Crystal record: Ru3NbO8 (C2/m)

This crystal was modelled from Ru3IrO8 (C2/m; itself made from RuO2 by substitution) by replacing Ir by Nb.

We optimised the atoms and lattice with plane-wave PBE in VASP, keeping the symmetry. For comparison we relaxed it with the machine-learned potential PET-OMAD-S.

Computing times, on virtual CPUs of a shared server
Method | k-points | One run
PBE (VASP) | 6×6×7 | 2.1 min on 4 CPUs
r2SCAN (VASP) | 6×6×7 | 2.8 min on 8 CPUs
PET-OMAD-S | n/a | under 1 s on 1 CPU
One run is the wall time to compute the 12-atom cell from scratch, at fixed geometry with those k-points, plus any analysis of its bands, orbitals and charges, which differs between methods.

A machine-learned potential finds that this structure, once disturbed, distorts and gains at least 10 meV per atom. The density of states is a broadened average over interpolated bands, and can be 20% or more from the value at the Fermi level itself.

Property | PBE | PET-OMAD-S
Formation energy (eV/atom) | −1.457 | n/a
Volume per atom (Å³) | 11.06 | 10.72
Bulk modulus (GPa) | n/a | 249
Density of states within 0.4 eV of E_F (states/eV per atom) | 0.70 | n/a

It has no band gap in PBE, and the states at the Fermi level are mainly Ru d and O p. The tight-binding model GFN1-xTB has no result, as it relaxes the crystal to another structure.

At 0 K, PET-OMAD-S finds it unstable, with imaginary vibration at the zone centre (down to 131i cm⁻¹).

Monoclinic, C2/m (No. 12), with a = 9.315 Å, b = 6.104 Å, c = 4.667 Å, β = 91.0°
O 4i (0.150, 0, 0.803), 8j (0.101, 0.256, 0.299), 4i (0.346, 0, 0.195)
Ru 2c (0, 0, 1/2), 4e (1/4, 1/4, 0)
Nb 2d (0, 1/2, 1/2)